Crystal record: BaCaPt4Bi2Sb2 (P21/m)

BaCaPt4Bi2Sb2 was derived from BaAu2BiSb (P21/m) by replacing Au by Pt, then making a 2 + 2 superlattice of Ba and Ca (001) planes (on the ordered crystal's own axes).

Method
r2SCAN: meta-GGA DFT (VASP), gave the structure
PBEsol: plane-wave DFT (VASP), relaxed for itself
PET-MAD-S 1.6: machine-learned potential, relaxed for itself

Computing times, on virtual CPUs of a shared Intel Xeon server
Method | k-points | One run
r2SCAN (VASP) | 7×6×2 | not given
r2SCAN (GPAW) | 7×6×2 | 20 min on 8 CPUs
PBEsol (VASP) | 7×6×2 | not given
PET-MAD-S 1.6 | n/a | under 1 s on 1 CPU
One run is the wall time to compute the 20-atom cell from scratch, at fixed geometry with those k-points, plus any analysis of its bands, orbitals and charges, which differs between methods.

The density of states is a broadened average over interpolated bands, and can be 20% or more from the value at the Fermi level itself.

Structure
{"space_group": "P21/m (No. 11)", "abc_angstrom": [4.932, 4.714, 21.271], "angles": [90, 95.58, 90], "sites": [["Sb", "2e", 0.2263, 0.25, 0.6895], ["Sb", "2e", 0.3446, 0.25, 0.1968], ["Ca", "2e", 0.3619, 0.25, 0.3618], ["Ba", "2e", 0.2103, 0.25, 0.8673], ["Pt", "2e", 0.2909, 0.25, 0.5701], ["Pt", "2e", 0.2748, 0.25, 0.071], ["Pt", "2e", 0.8826, 0.25, 0.2594], ["Pt", "2e", 0.2527, 0.75, 0.2545], ["Bi", "2e", 0.2404, 0.75, 0.4936], ["Bi", "2e", 0.7511, 0.25, 0.0015]]}

Properties
Property | r2SCAN | PBEsol | PET-MAD-S 1.6
Formation energy (eV/atom) | −0.754 | −0.683 | −0.764
Volume per atom (Å³) | 24.61 | 24.03 | 24.57
Bulk modulus (GPa) | n/a | n/a | 83
Density of states within 0.4 eV of E_F (states/eV per atom) | 0.46 | 0.48 | n/a

It has no band gap in r2SCAN.

Stability
At 0 K, PET-MAD-S 1.6 finds no imaginary vibration in a supercell of 80 atoms.